Relaxed structures: In6GaP2Sb5

Hydrostatic pressure was applied to In6GaP2Sb5. The atoms and the lattice relaxed at each pressure.

In6GaP2Sb5 (R3m), at 1.5 GPa, relaxed in r2SCAN (VASP):
{"group": "R3m", "cell": {"a": 4.424, "c": 76.162}, "sites": [["Ga", "3a", 0, 0, 0.572], ["In", "3a", 0, 0, 0.1473], ["In", "3a", 0, 0, 0.2786], ["In", "3a", 0, 0, 0.4301], ["In", "3a", 0, 0, 0.713], ["In", "3a", 0, 0, 0.8643], ["In", "3a", 0, 0, 0.9959], ["P", "3a", 0, 0, 0.6029], ["P", "3a", 0, 0, 0.8976], ["Sb", "3a", 0, 0, 0.0326], ["Sb", "3a", 0, 0, 0.1838], ["Sb", "3a", 0, 0, 0.3156], ["Sb", "3a", 0, 0, 0.4667], ["Sb", "3a", 0, 0, 0.7497]]}

In6GaP2Sb5 (R3m), at 1.5 GPa, relaxed in PBEsol (VASP):
{"group": "R3m", "cell": {"a": 4.398, "c": 75.781}, "sites": [["Ga", "3a", 0, 0, 0.4281], ["In", "3a", 0, 0, 0.0042], ["In", "3a", 0, 0, 0.1355], ["In", "3a", 0, 0, 0.2871], ["In", "3a", 0, 0, 0.5698], ["In", "3a", 0, 0, 0.7215], ["In", "3a", 0, 0, 0.8526], ["P", "3a", 0, 0, 0.1022], ["P", "3a", 0, 0, 0.3971], ["Sb", "3a", 0, 0, 0.2504], ["Sb", "3a", 0, 0, 0.5332], ["Sb", "3a", 0, 0, 0.6846], ["Sb", "3a", 0, 0, 0.8161], ["Sb", "3a", 0, 0, 0.9675]]}

In6GaP2Sb5 (R3m), at 3 GPa, relaxed in r2SCAN (VASP):
{"group": "R3m", "cell": {"a": 4.384, "c": 75.603}, "sites": [["Ga", "3a", 0, 0, 0.5719], ["In", "3a", 0, 0, 0.1473], ["In", "3a", 0, 0, 0.2785], ["In", "3a", 0, 0, 0.4302], ["In", "3a", 0, 0, 0.713], ["In", "3a", 0, 0, 0.8645], ["In", "3a", 0, 0, 0.9959], ["P", "3a", 0, 0, 0.6029], ["P", "3a", 0, 0, 0.8978], ["Sb", "3a", 0, 0, 0.0325], ["Sb", "3a", 0, 0, 0.1838], ["Sb", "3a", 0, 0, 0.3154], ["Sb", "3a", 0, 0, 0.4667], ["Sb", "3a", 0, 0, 0.7496]]}

In6GaP2Sb5 (R3m), at 3 GPa, relaxed in PBEsol (VASP):
{"group": "R3m", "cell": {"a": 4.357, "c": 75.218}, "sites": [["Ga", "3a", 0, 0, 0.5719], ["In", "3a", 0, 0, 0.1475], ["In", "3a", 0, 0, 0.2783], ["In", "3a", 0, 0, 0.4302], ["In", "3a", 0, 0, 0.713], ["In", "3a", 0, 0, 0.8646], ["In", "3a", 0, 0, 0.9958], ["P", "3a", 0, 0, 0.6029], ["P", "3a", 0, 0, 0.898], ["Sb", "3a", 0, 0, 0.0324], ["Sb", "3a", 0, 0, 0.1839], ["Sb", "3a", 0, 0, 0.3153], ["Sb", "3a", 0, 0, 0.4668], ["Sb", "3a", 0, 0, 0.7495]]}

In6GaP2Sb5 (R3m), at 6 GPa, relaxed in r2SCAN (VASP):
{"group": "R3m", "cell": {"a": 4.314, "c": 74.68}, "sites": [["Ga", "3a", 0, 0, 0.5718], ["In", "3a", 0, 0, 0.1475], ["In", "3a", 0, 0, 0.2784], ["In", "3a", 0, 0, 0.4303], ["In", "3a", 0, 0, 0.713], ["In", "3a", 0, 0, 0.8647], ["In", "3a", 0, 0, 0.9958], ["P", "3a", 0, 0, 0.6029], ["P", "3a", 0, 0, 0.898], ["Sb", "3a", 0, 0, 0.0323], ["Sb", "3a", 0, 0, 0.1839], ["Sb", "3a", 0, 0, 0.3152], ["Sb", "3a", 0, 0, 0.4667], ["Sb", "3a", 0, 0, 0.7495]]}

In6GaP2Sb5 (R3m), at 6 GPa, relaxed in PBEsol (VASP):
{"group": "R3m", "cell": {"a": 4.287, "c": 74.276}, "sites": [["Ga", "3a", 0, 0, 0.4283], ["In", "3a", 0, 0, 0.0043], ["In", "3a", 0, 0, 0.1351], ["In", "3a", 0, 0, 0.287], ["In", "3a", 0, 0, 0.5697], ["In", "3a", 0, 0, 0.7219], ["In", "3a", 0, 0, 0.8524], ["P", "3a", 0, 0, 0.1017], ["P", "3a", 0, 0, 0.3971], ["Sb", "3a", 0, 0, 0.2506], ["Sb", "3a", 0, 0, 0.5333], ["Sb", "3a", 0, 0, 0.685], ["Sb", "3a", 0, 0, 0.816], ["Sb", "3a", 0, 0, 0.9678]]}
